CaIrAg (Imma)

This crystal was modelled from CaIrPd (Imma) by replacing Pd by Ag.

r2SCAN: meta-GGA DFT (our DFT code), gave the structure
PBEsol: plane-wave DFT (our DFT code), relaxed for itself

Computing times, on virtual CPUs of a shared AMD EPYC server
Method | k-points | One run
r2SCAN (our DFT code) | 9×9×9 | 88 s on 1 CPU
PBEsol (our DFT code) | 9×9×9 | 62 s on 1 CPU
LAK (VASP) | 9×9×9 | not given
HSE06 (our DFT code) | 7×7×7 | 64 s on 6 CPUs
One run is the wall time to compute the 6-atom cell from scratch, at fixed geometry with those k-points, plus any analysis of its bands, orbitals and charges, which differs between methods.

The plasma energy is the unscreened one, from the bands' slopes on the Fermi surface, which was sampled on a fine grid of its own, and not on the k-mesh. It is not the plasmon's energy, which is shifted by transitions between bands. Among metals that have been measured, Drude fits to optical data mostly come within 10% of such values for simple and noble metals. They are up to about 40% lower for transition metals and their compounds, and lower still for strongly correlated ones. The mean over directions is a root mean square. Spin-orbit coupling can matter with Ir: in tests on metals with 5d elements, it lowered the plasma energy by 5% typically and 17% at most. The resistivity is only the part that phonons cause in a perfect, ordered crystal, by the Boltzmann equation with harmonic phonons and no thermal expansion. In tests, half of 74 compounds measured 1.1 to 2 times r2SCAN's value, or 1.2 to 2.1 times PBEsol's, in part from their defects. A quarter measured more, carbides often several times as much, and a few about a third less than was computed. Spin-orbit coupling is left out, and can matter with Ir: in tests with Ta, W, Re, Ir and Pt, leaving it out put the resistivity 4 to 36% low. The mean over directions is the inverse of the mean conductivity, and is near a polycrystal's value.

The crystal is orthorhombic (Imma). Its primitive cell in POSCAR format:
CaIrAg
1.0
-2.6338 2.7503 4.0028
2.6338 -2.7503 4.0028
2.6338 2.7503 -4.0028
Ca Ag Ir
2 2 2
Direct
0.3658 0.6158 0.75
0.6342 0.3842 0.25
0.5 0 0.5
0 0 0
0 0.5 0
0 0 0.5

At 0 K, r2SCAN finds an imaginary vibration in a supercell of 48 atoms, which may only come from too few k-points, though PBEsol finds no imaginary vibration in a supercell of 48 atoms.

Method | Formation energy (eV/atom) | Volume per atom (Å³) | Resistivity from phonons at 300 K (mean over directions), in μΩ cm | Drude plasma energy (mean over directions), in eV
r2SCAN | −0.279 | 19.33 | n/a | 3.70
PBEsol | −0.235 | 18.89 | 61.7 | 3.66

It has no band gap in r2SCAN, and the states at the Fermi level are mainly Ir d. It has none in HSE06 either.